Computed properties of H2AlFeO4 (Pm)

This crystal was modelled from HAlO2 (Pmn21) by replacing 50% of the Al by Ga in an ordered pattern, then replacing Ga by Fe.

The geometry is from PBEsol (VASP, 520 eV cutoff) under symmetry constraints. Single-point runs followed with r2SCAN (VASP). Values from the machine-learned potential MACE-MPA-0 follow a separate relaxation.

Computing times, on virtual CPUs of a shared server
Method | k-points | One run
PBEsol (VASP) | 9×6×6 | 3 min on 2 CPUs
r2SCAN (VASP) | 9×6×6 | 3.6 min on 4 CPUs
MACE-MPA-0 | n/a | under 1 s on 1 CPU
One run is the wall time to compute the 8-atom cell from scratch, at fixed geometry with those k-points, plus any analysis of its bands, orbitals and charges, which differs between methods.

Bulk H2AlFeO4 was computed with parallel spins. At its relaxed geometry under PBEsol, the lower of two antiparallel starts ends about 75 meV per magnetic atom lower, so the moment, gap and stability given are not the ground state's.

The crystal is monoclinic (Pm). Its primitive cell in JSON:
{"lattice_angstrom": [[0.0, -2.8931, 0.0], [-0.0372, 0.0, -4.3334], [4.8722, 0.0, 0.0084]], "species": ["H", "H", "O", "O", "O", "O", "Fe", "Al"], "fractional": [[0.5, 0.1982, 0.9755], [0.0, 0.7968, 0.4794], [0.0, 0.5176, 0.6574], [0.5, 0.4986, 0.1362], [0.0, 0.9789, 0.3408], [0.5, 0.9937, 0.862], [0.5, 0.2806, 0.4836], [0.0, 0.7357, 0.9958]]}

At 0 K, MACE-MPA-0 finds no imaginary vibration in a supercell of 64 atoms.

Property | Method and value
Band gap (eV) | PBEsol gives 0.00, r2SCAN gives 0.95
Formation energy (eV/atom) | PBEsol gives −1.763
Spin moment per atom (μB) | PBEsol gives 0.61, r2SCAN gives 0.63
Volume per atom (Å³) | PBEsol gives 7.64, MACE-MPA-0 gives 8.01
Bulk modulus (GPa) | MACE-MPA-0 gives 140

It has no band gap in PBEsol.